Computed properties of Re3Os (Pm-3n)

Re3Os was modelled from Mo3Os (Pm-3n) by replacing Mo by Re.

Method
The geometry is from PBEsol (420 eV cutoff) under symmetry constraints. Values from the machine-learned potential PET-OMat-S follow a separate relaxation.

Computing times, on virtual CPUs of a shared Intel Xeon (Granite Rapids) server
Method | k-points | One run
PBEsol | 8×8×8 | 32 s on 1 CPU
r2SCAN | 8×8×8 | 24 s on 1 CPU
PET-OMat-S | n/a | under 1 s on 1 CPU
One run is the wall time to compute the 8-atom cell from scratch, at fixed geometry with those k-points, plus any analysis of its bands, orbitals and charges, which differs between methods.

A machine-learned potential finds that this structure, once disturbed, distorts and gains at least 46 meV per atom. The density of states is a broadened average over interpolated bands, and can be 20% or more from the value at the Fermi level itself. PBEsol: This metal's shear constants change too much with the k-mesh or smearing to give.

Structure
The crystal is cubic (Pm-3n). Its primitive cell in extended XYZ format, in Å:
8
Lattice="4.8894 0 0 0 4.8894 0 0 0 4.8894" pbc="T T T"
Re 1.222 0 2.445
Re 3.667 0 2.445
Re 0 2.445 1.222
Re 0 2.445 3.667
Re 2.445 3.667 0
Re 2.445 1.222 0
Os 0 0 0
Os 2.445 2.445 2.445

Stability
At 0 K, PBEsol finds no imaginary vibration at the zone centre, though PET-OMat-S finds almost no stiffness against one strain. In PBEsol it is unstable against its elements.

Properties
Formation energy (eV/atom): PBEsol gives 0.221, PET-OMat-S gives 0.219
Volume per atom (Å³): PBEsol gives 14.61, PET-OMat-S gives 15.11
Bulk modulus (GPa): PBEsol gives 389
Density of states at E_F (states/eV per atom): PBEsol gives 0.80
Highest phonon at Γ (cm⁻¹): PBEsol gives 259, PET-OMat-S gives 243

It has no band gap in PBEsol, and the states at the Fermi level are mainly Re d and Os d.